Relaxed structures: Cu2InGaSe4

Biaxial strain was applied to Cu2InGaSe4 in the (100) plane. Positive strain is tensile. The atoms and the rest of the lattice relaxed, so that the only stress is the imposed one.

Cu2InGaSe4 (I-4), -1.5% biaxial strain in the (100) plane, relaxed in PBEsol (GPAW):
{"group": "C2", "cell": {"a": 8.041, "b": 11.208, "c": 5.589, "beta": 134.01}, "sites": [["Cu", "2a", 0, 0, 0], ["Cu", "2b", 0, 0.7507, 0.5], ["Ga", "2a", 0, 0.5001, 0], ["In", "2b", 0, 0.2492, 0.5], ["Se", "4c", 0.231, 0.8804, 0.4937], ["Se", "4c", 0.2369, 0.6196, 0.9651]]}

Cu2InGaSe4 (I-4), +1.5% biaxial strain in the (100) plane, relaxed in PBEsol (GPAW):
{"group": "C2", "cell": {"a": 8.006, "b": 11.55, "c": 5.563, "beta": 134.0}, "sites": [["Cu", "2a", 0, 0.0001, 0], ["Cu", "2b", 0, 0.2495, 0.5], ["Ga", "2a", 0, 0.4999, 0], ["In", "2b", 0, 0.7507, 0.5], ["Se", "4c", 0.2308, 0.1196, 0.4935], ["Se", "4c", 0.2371, 0.3803, 0.9652]]}

Cu2InGaSe4 (I-4), +3% biaxial strain in the (100) plane, relaxed in PBEsol (GPAW):
{"group": "C2", "cell": {"a": 7.989, "b": 11.72, "c": 5.451, "beta": 132.99}, "sites": [["Cu", "2a", 0, 0.0002, 0], ["Cu", "2b", 0, 0.249, 0.5], ["Ga", "2a", 0, 0.4998, 0], ["In", "2b", 0, 0.7512, 0.5], ["Se", "4c", 0.232, 0.1196, 0.4946], ["Se", "4c", 0.2371, 0.3803, 0.9638]]}

Cu2InGaSe4 (I-4), +3% biaxial strain in the (100) plane, other dimensions held, relaxed in PBEsol (GPAW):
{"group": "C2", "cell": {"a": 8.145, "b": 11.72, "c": 5.674, "beta": 134.15}, "sites": [["Cu", "2a", 0, 0.9999, 0], ["Cu", "2b", 0, 0.7504, 0.5], ["Ga", "2a", 0, 0.5001, 0], ["In", "2b", 0, 0.2495, 0.5], ["Se", "4c", 0.232, 0.8803, 0.9693], ["Se", "4c", 0.2373, 0.6198, 0.5076]]}
